Crystal record: Ni6In2Sn3Sb (Pmm2)

The starting structure is that of Ni2InSn (Pmm2), with 1/3 of the In replaced by Sb in one ordered arrangement.

Method
The geometry is from r2SCAN (our DFT code, 500 eV cutoff) under symmetry constraints. Values from the hybrid HSE06 (our DFT code) and PBEsol (our DFT code) follow a separate relaxation.

Computing times, on virtual CPUs of a shared AMD EPYC server
Method | k-points | One run
r2SCAN (our DFT code) | 7×6×4 | 3 min on 1 CPU
PBEsol (our DFT code) | 7×6×4 | 90 s on 1 CPU
r2SCAN+rVV10 (VASP) | 7×6×4 | not given
HSE06 (our DFT code) | 7×6×4 | 3.4 min on 8 CPUs
PBEsol+DMFT (w2dynamics) | 8×6×4 | not given
One run is the wall time to compute the 12-atom cell from scratch, at fixed geometry with those k-points, plus any analysis of its bands, orbitals and charges, which differs between methods. DMFT's k-points and times are for primitive cells, which can have fewer atoms, and one run covers its bands and all the iterations of its loop.

The properties listed below are for a state with no moment on Ni. HSE06 tends to make a metal's bands too wide and its moments too large, so a GGA is often nearer to measurement. The density of states is a broadened average over interpolated bands, and can be 20% or more from the value at the Fermi level itself.

Structure
data_Ni6In2Sn3Sb
_symmetry_space_group_name_H-M 'Pmm2'
_symmetry_Int_Tables_number 25
_cell_length_a 4.323
_cell_length_b 5.235
_cell_length_c 9.043
_cell_angle_alpha 90
_cell_angle_beta 90
_cell_angle_gamma 90
loop_
_atom_site_label
_atom_site_fract_x
_atom_site_fract_y
_atom_site_fract_z
Ni1 0 0.5 0.5012
Ni2 0 0 0.0014
Ni3 0 0.2478 0.2491
Ni4 0 0.2517 0.7499
In1 0.5 0.5 0.335
In2 0.5 0 0.8309
Sn1 0.5 0.5 0.6679
Sn2 0 0.5 0.9985
Sn3 0 0 0.5018
Sb1 0.5 0 0.1655

Properties
Property | Method and value
Formation energy (eV/atom) | r2SCAN gives −0.191, HSE06 gives −0.260, PBEsol gives −0.251
Volume per atom (Å³) | r2SCAN gives 17.05, HSE06 gives 16.94, PBEsol gives 16.80
Bulk modulus (GPa) | r2SCAN gives 122, PBEsol gives 125
Density of states within 0.4 eV of E_F (states/eV per atom) | r2SCAN gives 0.55, HSE06 gives 0.39, PBEsol gives 0.58

It has no band gap in r2SCAN. It has none in HSE06 either. VdW-DF2 in the program VASP disagrees on the volume per atom, giving 19.53 Å³. Dynamical mean-field theory (PBEsol+DMFT in w2dynamics; U = 8.5 eV and J = 0.93 eV on Ni d; a static U of 2 eV on Sb p) describes the paramagnet at 600 K. Such results depend on U and J, and some true Mott insulators stay metals. The paramagnet is a Fermi liquid. It has a mass enhancement of 1.2 and no large unscreened d moment.

Stability
At 0 K, PBEsol finds no imaginary vibration at the zone centre.